Crystal record: Ba2ZrPbO6 (I4/m)

This crystal was modelled from BaPbO3 (I4/mcm) by replacing 50% of the Pb by Zr in an ordered pattern.

How was it computed?
We optimised the atoms and lattice with plane-wave PBEsol in VASP, keeping the symmetry. We then ran the hybrid PBEsol0 (VASP) on the result. For comparison we relaxed it with the machine-learned potential SevenNet-l3i5+D3(BJ).

Computing times, on virtual CPUs of a shared Intel Xeon server
Method | k-points | One run
PBEsol (VASP) | 6×6×6 | 3.5 min on 1 CPU
r2SCAN+rVV10 (VASP) | 6×6×6 | 3.7 min on 6 CPUs
PBEsol0 (VASP) | 3×3×3 | 3.1 min on 6 CPUs
SevenNet-l3i5+D3(BJ) | n/a | under 1 s on 1 CPU
One run is the wall time to compute the 10-atom cell from scratch, at fixed geometry with those k-points, plus any analysis of its bands, orbitals and charges, which differs between methods.

The PBEsol0 k-mesh misses a band edge, which was reached by a step of 0.52 eV along the PBEsol bands. Spin-orbit coupling is left out of the properties listed below, though the crystal holds Pb. A static permittivity above about 25 can be sensitive to the pseudopotential for Ba. Programs then differ by 10 to 40%, and two that agree can share an error.

Where are the atoms?
Tetragonal, I4/m (No. 87), with a = 5.943 Å, c = 8.501 Å
O 8h (0.282, 0.207, 0), 4e (0, 0, 0.245)
Ba 4d (0, 1/2, 1/4)
Zr 2a (0, 0, 0)
Pb 2b (0, 0, 1/2)

What does the calculation predict?
Property | Method and value
Band gap (eV) | PBEsol gives 2.18, PBEsol0 gives 4.39
Formation energy (eV/atom) | PBEsol gives −2.633, SevenNet-l3i5+D3(BJ) gives −2.573
Volume per atom (Å³) | PBEsol gives 15.01, SevenNet-l3i5+D3(BJ) gives 15.57
Mean static permittivity | PBEsol gives 31.2
Bulk modulus (GPa) | PBEsol gives 139, SevenNet-l3i5+D3(BJ) gives 135
Harmonic-mean electron mass (m_e) | PBEsol gives 0.371

In PBEsol the gap is direct; the valence edge is mainly O p; the conduction edge is mainly Pb s, O p and Zr d.

What is known of its stability?
At 0 K, PBEsol finds no imaginary vibration at the zone centre. Its PBEsol energy of mixing from BaPbO3 and BaZrO3 in the I4/mcm structure is −10 meV/atom.